Relaxed structures: ZrTiSi2

A uniaxial stress strained ZrTiSi2 along [001]. Positive strain is tensile. Indices refer to the conventional cell of the ordered crystal (Pmc21). The atoms and the rest of the lattice relaxed, so that the only stress is the imposed one.

ZrTiSi2 (Pmc21), -0.5% uniaxial strain along [001], relaxed in PBEsol (VASP):
{"group": "Pmc2_1", "cell": {"a": 3.707, "b": 5.143, "c": 6.706}, "sites": [["Si", "2a", 0, 0.3968, 0.0436], ["Si", "2b", 0.5, 0.1155, 0.9576], ["Ti", "2b", 0.5, 0.3751, 0.3237], ["Zr", "2a", 0, 0.1213, 0.6751]]}

ZrTiSi2 (Pmc21), +0.5% uniaxial strain along [001], relaxed in PBEsol (VASP):
{"group": "Pmc2_1", "cell": {"a": 3.694, "b": 5.134, "c": 6.774}, "sites": [["Si", "2a", 0, 0.3972, 0.0432], ["Si", "2b", 0.5, 0.1146, 0.9577], ["Ti", "2b", 0.5, 0.3748, 0.323], ["Zr", "2a", 0, 0.1214, 0.6761]]}

ZrTiSi2 (Pmc21), +1% uniaxial strain along [001], relaxed in PBEsol (VASP):
{"group": "Pmc2_1", "cell": {"a": 3.687, "b": 5.129, "c": 6.807}, "sites": [["Si", "2a", 0, 0.3974, 0.043], ["Si", "2b", 0.5, 0.1141, 0.9577], ["Ti", "2b", 0.5, 0.3747, 0.3227], ["Zr", "2a", 0, 0.1214, 0.6766]]}

ZrTiSi2 (Pmc21), +1% uniaxial strain along [001], other dimensions held, relaxed in PBEsol (VASP):
{"group": "Pmc2_1", "cell": {"a": 3.7, "b": 5.139, "c": 6.807}, "sites": [["Si", "2a", 0, 0.3973, 0.0431], ["Si", "2b", 0.5, 0.1143, 0.9577], ["Ti", "2b", 0.5, 0.3749, 0.3227], ["Zr", "2a", 0, 0.1213, 0.6765]]}
